Relaxed structures: GeBiSbTe4

In GeBiSbTe4, every Te atom was replaced by S or Se. Each began in the structure of GeBiSbTe4, and the atoms and the lattice relaxed within its symmetry.

GeBiSbSe4 (R3m), relaxed in rVV10:
{"group": "R3m", "cell": {"a": 4.129, "c": 39.542}, "sites": [["Bi", "3a", 0, 0, 0.002], ["Ge", "3a", 0, 0, 0.434], ["Sb", "3a", 0, 0, 0.5697], ["Se", "3a", 0, 0, 0.1329], ["Se", "3a", 0, 0, 0.2863], ["Se", "3a", 0, 0, 0.7111], ["Se", "3a", 0, 0, 0.864]]}
